Relaxed structures: InGaO3

In InGaO3, every Ga atom was replaced by Al or Sc. Each began in the structure of InGaO3, and the atoms and the lattice relaxed within its symmetry.

InAlO3 (R32), held on the lattice of InGaO3, relaxed in PBEsol (VASP):
{"group": "R32", "cell": {"a": 5.285, "c": 13.913}, "sites": [["Al", "6c", 0, 0, 0.3974], ["In", "6c", 0, 0, 0.1072], ["O", "9d", 0, 0.3364, 0], ["O", "9e", 0, 0.7298, 0.5]]}
